Relaxed structures: Fe5Ge

In Fe5Ge, every Ge atom was replaced by Ga or Pb. Each began in the structure of Fe5Ge, and the atoms and the lattice relaxed within its symmetry.

Fe5Ge (P-3m1), spin-polarized, relaxed in r2SCAN (VASP):
{"group": "P-3m1", "cell": {"a": 4.068, "c": 5.004}, "sites": [["Fe", "1a", 0, 0, 0], ["Fe", "2d", "1/3", "2/3", 0.1736], ["Fe", "2d", "1/3", "2/3", 0.6824], ["Ge", "1b", 0, 0, 0.5]]}

Fe5Ge (P-3m1), spin-polarized, relaxed in PBEsol (GPAW):
{"group": "P-3m1", "cell": {"a": 3.994, "c": 4.898}, "sites": [["Fe", "1a", 0, 0, 0], ["Fe", "2d", "1/3", "2/3", 0.1665], ["Fe", "2d", "1/3", "2/3", 0.6742], ["Ge", "1b", 0, 0, 0.5]]}

Fe5Ge (P-3m1), spin-polarized, relaxed in BEEF-vdW (VASP):
{"group": "P-3m1", "cell": {"a": 4.061, "c": 5.006}, "sites": [["Fe", "1a", 0, 0, 0], ["Fe", "2d", "1/3", "2/3", 0.1698], ["Fe", "2d", "1/3", "2/3", 0.6783], ["Ge", "1b", 0, 0, 0.5]]}

Fe5Ga (P-3m1), spin-polarized, relaxed in PBEsol (GPAW):
{"group": "P-3m1", "cell": {"a": 4.015, "c": 4.927}, "sites": [["Fe", "1a", 0, 0, 0], ["Fe", "2d", "1/3", "2/3", 0.1721], ["Fe", "2d", "1/3", "2/3", 0.684], ["Ga", "1b", 0, 0, 0.5]]}

Fe5Ga (P-3m1), spin-polarized, relaxed in BEEF-vdW (VASP):
{"group": "P-3m1", "cell": {"a": 4.082, "c": 5.028}, "sites": [["Fe", "1a", 0, 0, 0], ["Fe", "2d", "1/3", "2/3", 0.1742], ["Fe", "2d", "1/3", "2/3", 0.6854], ["Ga", "1b", 0, 0, 0.5]]}

Fe5Pb (P-3m1), spin-polarized, relaxed in PBEsol (GPAW):
{"group": "P-3m1", "cell": {"a": 4.127, "c": 5.34}, "sites": [["Fe", "1a", 0, 0, 0], ["Fe", "2d", "1/3", "2/3", 0.1597], ["Fe", "2d", "1/3", "2/3", 0.7198], ["Pb", "1b", 0, 0, 0.5]]}

Fe5Pb (P-3m1), spin-polarized, relaxed in BEEF-vdW (VASP):
{"group": "P-3m1", "cell": {"a": 4.209, "c": 5.468}, "sites": [["Fe", "1a", 0, 0, 0], ["Fe", "2d", "1/3", "2/3", 0.1596], ["Fe", "2d", "1/3", "2/3", 0.7255], ["Pb", "1b", 0, 0, 0.5]]}

Fe5Pb (P-3m1), held on the lattice of Fe5Ge, spin-polarized, relaxed in r2SCAN (VASP):
{"group": "P-3m1", "cell": {"a": 4.067, "c": 5.004}, "sites": [["Fe", "1a", 0, 0, 0], ["Fe", "2d", "1/3", "2/3", 0.1706], ["Fe", "2d", "1/3", "2/3", 0.7099], ["Pb", "1b", 0, 0, 0.5]]}

Fe5Pb (P-3m1), held on the lattice of Fe5Ge, spin-polarized, relaxed in PBEsol (GPAW):
{"group": "P-3m1", "cell": {"a": 3.994, "c": 4.898}, "sites": [["Fe", "1a", 0, 0, 0], ["Fe", "2d", "1/3", "2/3", 0.1667], ["Fe", "2d", "1/3", "2/3", 0.7048], ["Pb", "1b", 0, 0, 0.5]]}

Fe5Pb (P-3m1), held on the lattice of Fe5Ge, spin-polarized, relaxed in BEEF-vdW (VASP):
{"group": "P-3m1", "cell": {"a": 4.061, "c": 5.005}, "sites": [["Fe", "1a", 0, 0, 0], ["Fe", "2d", "1/3", "2/3", 0.1679], ["Fe", "2d", "1/3", "2/3", 0.709], ["Pb", "1b", 0, 0, 0.5]]}
